Relaxed structures: Al4TeSe2S

A uniaxial stress strained Al4TeSe2S along [1-100]. Positive strain is tensile. Indices refer to the conventional cell of the ordered crystal (P3m1). The atoms and the rest of the lattice relaxed, so that the only stress is the imposed one.

Al4TeSe2S (P3m1), -1.6% uniaxial strain along [1-100], relaxed in PBE+D3(BJ) (VASP):
{"group": "Cm", "cell": {"a": 6.426, "b": 3.785, "c": 16.398, "beta": 90.0}, "sites": [["Al", "2a", 0.1657, 0.5, 0.1704], ["Al", "2a", 0.1667, 0.5, 0.3267], ["Al", "2a", 0.3328, 0, 0.8222], ["Al", "2a", 0.3342, 0, 0.6665], ["S", "2a", 0.3307, 0, 0.1112], ["Se", "2a", 0.1697, 0.5, 0.5954], ["Se", "2a", 0.3311, 0, 0.3976], ["Te", "2a", 0.169, 0.5, 0.9101]]}

Al4TeSe2S (P3m1), -0.8% uniaxial strain along [1-100], relaxed in PBE+D3(BJ) (VASP):
{"group": "Cm", "cell": {"a": 6.478, "b": 3.777, "c": 16.375, "beta": 90.04}, "sites": [["Al", "2a", 0.1664, 0.5, 0.3268], ["Al", "2a", 0.1667, 0.5, 0.1703], ["Al", "2a", 0.3331, 0, 0.8223], ["Al", "2a", 0.3335, 0, 0.6663], ["S", "2a", 0.3324, 0, 0.1113], ["Se", "2a", 0.1677, 0.5, 0.5955], ["Se", "2a", 0.3322, 0, 0.3975], ["Te", "2a", 0.168, 0.5, 0.91]]}

Al4TeSe2S (P3m1), +0.8% uniaxial strain along [1-100], relaxed in PBE+D3(BJ) (VASP):
{"group": "Cm", "cell": {"a": 6.583, "b": 3.763, "c": 16.321, "beta": 90.01}, "sites": [["Al", "2a", 0.1663, 0.5, 0.8225], ["Al", "2a", 0.1669, 0.5, 0.6661], ["Al", "2a", 0.333, 0, 0.17], ["Al", "2a", 0.3335, 0, 0.327], ["S", "2a", 0.1655, 0.5, 0.1116], ["Se", "2a", 0.1658, 0.5, 0.3973], ["Se", "2a", 0.3346, 0, 0.5956], ["Te", "2a", 0.3344, 0, 0.9098]]}

Al4TeSe2S (P3m1), +1.6% uniaxial strain along [1-100], relaxed in PBE+D3(BJ) (VASP):
{"group": "Cm", "cell": {"a": 6.635, "b": 3.756, "c": 16.292, "beta": 90.01}, "sites": [["Al", "2a", 0.166, 0.5, 0.8227], ["Al", "2a", 0.1673, 0.5, 0.6659], ["Al", "2a", 0.3325, 0, 0.1699], ["Al", "2a", 0.3336, 0, 0.3271], ["S", "2a", 0.1644, 0.5, 0.1118], ["Se", "2a", 0.1649, 0.5, 0.3971], ["Se", "2a", 0.3359, 0, 0.5957], ["Te", "2a", 0.3353, 0, 0.9098]]}

Al4TeSe2S (P3m1), +1.6% uniaxial strain along [1-100], other dimensions held, relaxed in PBE+D3(BJ) (VASP):
{"group": "Cm", "cell": {"a": 6.635, "b": 3.77, "c": 16.339, "beta": 90.0}, "sites": [["Al", "2a", 0.1661, 0.5, 0.1775], ["Al", "2a", 0.1672, 0.5, 0.3339], ["Al", "2a", 0.3327, 0, 0.8299], ["Al", "2a", 0.3335, 0, 0.6731], ["S", "2a", 0.1649, 0.5, 0.8877], ["Se", "2a", 0.1652, 0.5, 0.6034], ["Se", "2a", 0.3354, 0, 0.4037], ["Te", "2a", 0.3349, 0, 0.0908]]}
